Relaxed structures: Co4HfZrSi4

Shear strain was applied to Co4HfZrSi4 between [001] and [010]. The strain is the decrease of the right angle between them, in hundredths of a radian. Indices refer to the conventional cell of the ordered crystal (C2/m). On the tetragonal axes of the simpler crystal in which Zr and Hf aren't told apart, [001] is of the type <100> and [010] is of the type <100>. Only the atoms relaxed in the strained cells.

Co4HfZrSi4 (C2/m), +1.8% shear strain between [001] and [010], relaxed in PBE (VASP):
{"group": "P-1", "cell": {"a": 3.735, "b": 5.484, "c": 7.47, "alpha": 109.54, "beta": 91.03, "gamma": 109.54}, "sites": [["Co", "2i", 0.2493, 0.4988, 0.3743], ["Co", "2i", 0.2507, 0.5012, 0.8757], ["Hf", "1a", 0, 0, 0], ["Si", "2i", 0.3784, 0.7571, 0.1893], ["Si", "2i", 0.3785, 0.7568, 0.6892], ["Zr", "1b", 0, 0, 0.5]]}

Co4HfZrSi4 (C2/m), +3.6% shear strain between [001] and [010], relaxed in PBE (VASP):
{"group": "P-1", "cell": {"a": 3.735, "b": 5.472, "c": 7.471, "alpha": 109.21, "beta": 92.06, "gamma": 109.21}, "sites": [["Co", "2i", 0.2493, 0.4988, 0.3743], ["Co", "2i", 0.2507, 0.5012, 0.8757], ["Hf", "1a", 0, 0, 0], ["Si", "2i", 0.3783, 0.757, 0.1892], ["Si", "2i", 0.3786, 0.7567, 0.6892], ["Zr", "1b", 0, 0, 0.5]]}

Co4HfZrSi4 (C2/m), +5.4% shear strain between [001] and [010], relaxed in PBE (VASP):
{"group": "P-1", "cell": {"a": 3.736, "b": 5.461, "c": 7.472, "alpha": 108.89, "beta": 93.09, "gamma": 108.88}, "sites": [["Co", "2i", 0.2492, 0.4988, 0.3743], ["Co", "2i", 0.2508, 0.5012, 0.8757], ["Hf", "1a", 0, 0, 0], ["Si", "2i", 0.3781, 0.7568, 0.1892], ["Si", "2i", 0.3786, 0.7565, 0.6891], ["Zr", "1b", 0, 0, 0.5]]}
